Relaxed structures: InGa2PSb2

One point defect at a time was put into InGa2PSb2: P vacancy; Ga vacancy (next to 3 P and 1 Sb); Ga-on-Sb antisite (next to 3 Ga and 1 In). The perfect cell has 24 atoms. Its lattice was held, and the atoms relaxed.

A neutral P vacancy in InGa2PSb2 (P3m1), 24-atom cell, relaxed in PBE (VASP):
23
Lattice="8.6573 0 0 -4.3287 7.4975 0 0 0 10.6984" pbc="T T T"
Ga 4.325 0.093 0.198
Ga 2.109 3.607 0.161
Ga 6.541 3.607 0.161
Ga 4.325 7.05 1.133
P 4.325 0.025 2.588
P -2.177 3.788 2.573
P 2.171 3.788 2.573
Ga -2.224 6.332 2.958
Ga 2.217 6.332 2.958
Ga 4.325 2.451 3.357
Ga -0.003 3.151 3.42
Sb -2.198 6.274 5.776
Sb 2.191 6.274 5.776
Sb -0.003 2.511 6.011
Sb 4.325 2.526 6.107
In -0.003 5.096 7.13
In 4.325 5.121 7.211
In 2.145 1.17 7.262
In 6.506 1.17 7.262
Sb -0.003 5.032 9.997
Sb 1.925 1.04 10.137
Sb 6.726 1.04 10.137
Sb 4.325 4.907 10.078

A neutral Ga vacancy (next to 3 P and 1 Sb) in InGa2PSb2 (P3m1), 24-atom cell, relaxed in PBE (VASP):
{"group": "P3m1", "cell": {"a": 8.657, "c": 10.698}, "sites": [["Ga", "1b", "1/3", "2/3", 0.0286], ["Ga", "3d", 0.0039, 0.5019, 0.3288], ["Ga", "3d", 0.3316, 0.1658, 0.0332], ["In", "1c", "2/3", "1/3", 0.67], ["In", "3d", 0.1311, 0.2622, 0.671], ["P", "1b", "1/3", "2/3", 0.2548], ["P", "3d", 0.3415, 0.1707, 0.2581], ["Sb", "1a", 0, 0, 0.3543], ["Sb", "1c", "2/3", "1/3", 0.9441], ["Sb", "3d", 0.0175, 0.5088, 0.5806], ["Sb", "3d", 0.1655, 0.331, 0.9417]]}

A neutral Ga-on-Sb antisite (next to 3 Ga and 1 In) in InGa2PSb2 (P3m1), 24-atom cell, relaxed in PBE (VASP):
{"group": "P3m1", "cell": {"a": 8.657, "c": 10.698}, "sites": [["Ga", "1a", 0, 0, 0.9402], ["Ga", "1b", "1/3", "2/3", 0.3086], ["Ga", "1c", "2/3", "1/3", 0.0206], ["Ga", "3d", 0.1583, 0.3167, 0.0231], ["Ga", "3d", 0.3337, 0.1668, 0.3068], ["In", "1a", 0, 0, 0.6951], ["In", "3d", 0.5027, 0.0053, 0.6716], ["P", "1c", "2/3", "1/3", 0.2448], ["P", "3d", 0.1671, 0.3342, 0.2463], ["Sb", "1b", "1/3", "2/3", 0.561], ["Sb", "3d", 0.003, 0.5015, 0.937], ["Sb", "3d", 0.3231, 0.1615, 0.5584]]}
